Relaxed structures: Pd14ZnAs

One point defect at a time was put into Pd14ZnAs: Zn-on-Pd antisite (site 1 of 7); Pd vacancy (site 6 of 7). The perfect cell has 32 atoms. Its lattice was held, and the atoms relaxed.

Pd14ZnAs (Amm2), relaxed in r2SCAN:
{"group": "Amm2", "cell": {"a": 8.922, "b": 5.787, "c": 9.235}, "sites": [["As", "2b", 0.5, 0, 0.1168], ["Pd", "2a", 0, 0, 0.0028], ["Pd", "2a", 0, 0, 0.5097], ["Pd", "4c", 0.2436, 0, 0.3217], ["Pd", "4c", 0.247, 0, 0.8114], ["Pd", "4d", 0, 0.247, 0.2527], ["Pd", "4e", 0.5, 0.247, 0.3491], ["Pd", "8f", 0.269, 0.2424, 0.0671], ["Zn", "2b", 0.5, 0, 0.6079]]}

Pd14ZnAs (Amm2), relaxed in PBEsol:
{"group": "Amm2", "cell": {"a": 8.889, "b": 5.659, "c": 9.241}, "sites": [["As", "2b", 0.5, 0, 0.1204], ["Pd", "2a", 0, 0, 0.5014], ["Pd", "2a", 0, 0, 0.9964], ["Pd", "4c", 0.2444, 0, 0.3191], ["Pd", "4c", 0.2483, 0, 0.8122], ["Pd", "4d", 0, 0.2485, 0.2458], ["Pd", "4e", 0.5, 0.2466, 0.3597], ["Pd", "8f", 0.2656, 0.2448, 0.0664], ["Zn", "2b", 0.5, 0, 0.6186]]}

Pd14ZnAs (Amm2), relaxed in r2SCAN+D3(BJ):
{"group": "Amm2", "cell": {"a": 8.87, "b": 5.753, "c": 9.166}, "sites": [["As", "2b", 0.5, 0, 0.1136], ["Pd", "2a", 0, 0, 0.0035], ["Pd", "2a", 0, 0, 0.51], ["Pd", "4c", 0.2439, 0, 0.3212], ["Pd", "4c", 0.2472, 0, 0.8116], ["Pd", "4d", 0, 0.2472, 0.2534], ["Pd", "4e", 0.5, 0.2469, 0.3499], ["Pd", "8f", 0.2682, 0.243, 0.067], ["Zn", "2b", 0.5, 0, 0.6084]]}

A neutral Zn-on-Pd antisite (site 1 of 7) in Pd14ZnAs (Amm2), 32-atom cell, relaxed in r2SCAN:
32
Lattice="0 -5.7874 0 8.9216 0 0 0 0 9.235" pbc="T T T"
Pd 0 -2.894 0.043
Pd 2.368 -4.381 0.633
Pd 6.554 -4.381 0.633
Pd 2.368 -1.406 0.633
Pd 6.554 -1.406 0.633
Zn 4.461 -2.894 0.988
As 4.461 0 1.057
Pd 0 -4.389 2.261
Pd 0 -1.399 2.261
Pd 2.188 -2.894 2.889
Pd 6.733 -2.894 2.889
Pd 2.176 0 2.986
Pd 6.746 0 2.986
Pd 4.461 -4.352 3.207
Pd 4.461 -1.435 3.207
Pd 0 -2.894 4.618
Pd 0 0 4.688
Pd 2.402 -4.302 5.252
Pd 6.52 -4.302 5.252
Pd 2.402 -1.485 5.252
Pd 6.52 -1.485 5.252
Zn 4.461 0 5.607
As 4.461 -2.894 5.717
Pd 0 -4.333 6.965
Pd 0 -1.455 6.965
Pd 2.186 0 7.528
Pd 6.736 0 7.528
Pd 2.182 -2.894 7.59
Pd 6.739 -2.894 7.59
Pd 4.461 -4.336 7.871
Pd 4.461 -1.451 7.871
Zn 0 0 9.223

A neutral Zn-on-Pd antisite (site 1 of 7) in Pd14ZnAs (Amm2), 32-atom cell, relaxed in PBEsol:
32
Lattice="0 -5.6593 0 8.8887 0 0 0 0 9.2409" pbc="T T T"
Pd 2.335 -4.27 0.622
Pd 6.554 -4.27 0.622
Pd 2.335 -1.389 0.622
Pd 6.554 -1.389 0.622
Zn 4.444 -2.83 1.098
As 4.444 0 1.089
Pd 0 -4.275 2.217
Pd 0 -1.384 2.217
Pd 2.196 -2.83 2.893
Pd 6.692 -2.83 2.893
Pd 2.171 0 2.957
Pd 6.718 0 2.957
Pd 4.444 -4.262 3.317
Pd 4.444 -1.397 3.317
Pd 0 -2.83 4.566
Pd 0 0 4.62
Pd 2.361 -4.22 5.245
Pd 6.528 -4.22 5.245
Pd 2.361 -1.439 5.245
Pd 6.528 -1.439 5.245
As 4.444 -2.83 5.732
Zn 4.444 0 5.722
Pd 0 -4.24 6.903
Pd 0 -1.419 6.903
Pd 2.19 0 7.532
Pd 6.699 0 7.532
Pd 2.179 -2.83 7.569
Pd 6.71 -2.83 7.569
Pd 4.444 -4.232 7.968
Pd 4.444 -1.427 7.968
Pd 0 -2.83 9.215
Zn 0 0 9.183

A neutral Zn-on-Pd antisite (site 1 of 7) in Pd14ZnAs (Amm2), 32-atom cell, relaxed in r2SCAN+D3(BJ):
32
Lattice="0 -5.7534 0 8.8705 0 0 0 0 9.166" pbc="T T T"
Pd 0 -2.877 0.047
Pd 2.348 -4.353 0.626
Pd 6.523 -4.353 0.626
Pd 2.348 -1.4 0.626
Pd 6.523 -1.4 0.626
Zn 4.435 -2.877 0.989
As 4.435 0 1.021
Pd 0 -4.361 2.252
Pd 0 -1.392 2.252
Pd 2.178 -2.877 2.868
Pd 6.693 -2.877 2.868
Pd 2.167 0 2.958
Pd 6.703 0 2.958
Pd 4.435 -4.327 3.196
Pd 4.435 -1.426 3.196
Pd 0 -2.877 4.59
Pd 0 0 4.654
Pd 2.379 -4.28 5.212
Pd 6.491 -4.28 5.212
Pd 2.379 -1.473 5.212
Pd 6.491 -1.473 5.212
As 4.435 -2.877 5.633
Zn 4.435 0 5.573
Pd 0 -4.31 6.92
Pd 0 -1.443 6.92
Pd 2.172 -2.877 7.529
Pd 6.699 -2.877 7.529
Pd 2.177 0 7.472
Pd 6.694 0 7.472
Pd 4.435 -4.308 7.816
Pd 4.435 -1.445 7.816
Zn 0 0 9.162

A neutral Pd vacancy (site 6 of 7) in Pd14ZnAs (Amm2), 32-atom cell, relaxed in r2SCAN:
31
Lattice="0 -5.7874 0 8.9216 0 0 0 0 9.235" pbc="T T T"
Pd 0 -2.898 0.066
Pd 2.432 -4.379 0.607
Pd 6.49 -4.379 0.607
Pd 2.441 -1.411 0.591
Pd 6.481 -1.411 0.591
Zn 4.461 -2.852 1.163
As 4.461 -5.742 1.361
Pd 0 -4.384 2.313
Pd 0 -1.406 2.276
Pd 2.24 -2.866 2.866
Pd 6.681 -2.866 2.866
Pd 2.342 -0.057 2.938
Pd 6.58 -0.057 2.938
Pd 4.461 -4.219 3.446
Pd 0 -2.884 4.587
Pd 0 -0.033 4.621
Pd 2.331 -4.331 5.216
Pd 6.591 -4.331 5.216
Pd 2.431 -1.508 5.215
Pd 6.49 -1.508 5.215
Zn 4.461 -5.786 5.616
As 4.461 -2.897 5.697
Pd 0 -4.34 6.898
Pd 0 -1.459 6.909
Pd 2.214 -0.006 7.483
Pd 6.708 -0.006 7.483
Pd 2.169 -2.9 7.566
Pd 6.752 -2.9 7.566
Pd 4.461 -4.306 7.813
Pd 4.461 -1.475 7.798
Pd 0 -5.783 9.225

A neutral Pd vacancy (site 6 of 7) in Pd14ZnAs (Amm2), 32-atom cell, relaxed in PBEsol:
31
Lattice="0 -5.6593 0 8.8887 0 0 0 0 9.2409" pbc="T T T"
Pd 2.369 -4.264 0.607
Pd 6.52 -4.264 0.607
Pd 2.379 -1.392 0.594
Pd 6.509 -1.392 0.594
Zn 4.444 -2.777 1.237
As 4.444 -5.601 1.31
Pd 0 -1.396 2.23
Pd 0 -4.272 2.256
Pd 2.25 -2.809 2.883
Pd 6.639 -2.809 2.883
Pd 2.313 -0.046 2.924
Pd 6.576 -0.046 2.924
Pd 4.444 -4.17 3.493
Pd 0 -2.827 4.544
Pd 0 -0.027 4.564
Pd 2.312 -4.244 5.211
Pd 6.576 -4.244 5.211
Pd 2.402 -1.462 5.206
Pd 6.486 -1.462 5.206
Zn 4.444 -5.657 5.731
As 4.444 -2.827 5.772
Pd 0 -4.248 6.852
Pd 0 -1.423 6.854
Pd 2.175 -2.834 7.545
Pd 6.714 -2.834 7.545
Pd 2.213 -0.006 7.491
Pd 6.676 -0.006 7.491
Pd 4.444 -1.437 7.942
Pd 4.444 -4.222 7.966
Pd 0 -2.832 9.228
Pd 0 0 9.179

A neutral Pd vacancy (site 6 of 7) in Pd14ZnAs (Amm2), 32-atom cell, relaxed in r2SCAN+D3(BJ):
31
Lattice="0 -5.7534 0 8.8705 0 0 0 0 9.166" pbc="T T T"
Pd 0 -2.881 0.065
Pd 2.404 -4.35 0.603
Pd 6.466 -4.35 0.603
Pd 2.413 -1.405 0.583
Pd 6.458 -1.405 0.583
Zn 4.435 -2.832 1.153
As 4.435 -5.714 1.32
Pd 0 -4.357 2.301
Pd 0 -1.399 2.264
Pd 2.234 -2.847 2.846
Pd 6.637 -2.847 2.846
Pd 2.333 -0.058 2.913
Pd 6.537 -0.058 2.913
Pd 4.435 -4.197 3.414
Pd 0 -2.867 4.557
Pd 0 -0.033 4.591
Pd 2.315 -4.307 5.173
Pd 6.555 -4.307 5.173
Pd 2.416 -1.496 5.171
Pd 6.454 -1.496 5.171
Zn 4.435 -5.752 5.578
As 4.435 -2.881 5.655
Pd 0 -4.314 6.851
Pd 0 -1.451 6.862
Pd 2.203 -0.006 7.425
Pd 6.668 -0.006 7.425
Pd 2.161 -2.883 7.502
Pd 6.709 -2.883 7.502
Pd 4.435 -4.286 7.781
Pd 4.435 -1.464 7.761
Pd 0 -5.749 9.159
